Computed properties of KHgBiBr3Cl3 (P1)

This crystal was modelled from RbHgBiBr6 (P312) by replacing 50% of the Br by Cl in an ordered pattern, then replacing Rb by K.

Method
r2SCAN: meta-GGA DFT (our DFT code), gave the structure
HSE06: hybrid DFT (our DFT code), at the r2SCAN geometry

Computing times, on virtual CPUs of a shared AMD EPYC server
Method | k-points | One run
r2SCAN (our DFT code) | 4×4×3 | 1.9 min on 1 CPU
r2SCAN+D4 (our DFT code) | 4×4×3 | 74 s on 1 CPU
r2SCAN0 (VASP) | 2×2×2 | not given
HSE06 (our DFT code) | 2×2×2 | 46 s on 1 CPU
HSE06+BSE (VASP) | 4×4×4 | not given
One run is the wall time to compute the 9-atom cell from scratch, at fixed geometry with those k-points, plus any analysis of its bands, orbitals and charges, which differs between methods. The time of a method with +BSE in its name includes its semilocal bands and screening, but not the run whose gap it borrows.

Spin-orbit coupling is left out of the properties listed below, though the crystal holds Bi and Hg. The formation energy's elemental references include the Br2 molecule.

Properties
Method | Band gap (eV) | Formation energy (eV/atom) | Volume per atom (Å³)
r2SCAN | 3.00 | −1.207 | 34.73
HSE06 | 3.67 | n/a | n/a

In r2SCAN the gap is indirect; the conduction edge is mainly Hg s and Br p. The machine-learned potential MACE-MPA-0 disagrees on the volume per atom, giving 37.41 Å³. r2SCAN0 typically makes a semiconductor's gap 0.7 eV too wide. The hybrid r2SCAN0 in the program VASP disagrees on the band gap, giving 4.60 eV. LDA in the program VASP has no result, as its relaxation didn't settle in 14 steps. Excitons were added by the Bethe-Salpeter equation (HSE06+BSE, in VASP), on PBEsol bands moved rigidly to the gap of HSE06. In tests, such excitons' binding energies lay up to 35% above those of published calculations. The ions are held still. In a polar crystal their screening weakens the real binding, at times severalfold if it is well under 1 eV. The equation's k-mesh and limited bands can put its refractive index 5% off, or 10% near the absorption edge. HSE06's gap is often 1 to 3 eV too narrow in a wide-gap crystal, and about 1 eV in a thin film, which puts the excitons too low by as much, and an index up to 15% too high. In HSE06+BSE, the lowest direct exciton's binding energy is 0.89 eV, the lowest bright exciton's energy is 2.90 eV and the mean refractive index at 589 nm is 2.22. The binding energy counts from the smallest direct gap, and that exciton is bright.

Stability
At 0 K, r2SCAN finds a vibration that is very soft or unstable.

Structure
The crystal is triclinic (P1). Its primitive cell in JSON:
{"lattice_angstrom": [[7.3316, -0.1441, 0.098], [-3.7905, 6.2529, 0.0686], [0.1033, 0.1444, 6.9042]], "species": ["Br", "Br", "Br", "Cl", "Cl", "Cl", "K", "Hg", "Bi"], "fractional": [[0.395, 0.0192, 0.744], [0.9908, 0.6307, 0.2734], [0.3512, 0.3508, 0.2723], [0.0069, 0.3796, 0.7428], [0.6276, 0.6376, 0.7178], [0.6424, 0.9979, 0.2696], [0.9685, 0.9967, 0.9791], [0.6723, 0.3285, 0.4965], [0.3453, 0.659, 0.5045]]}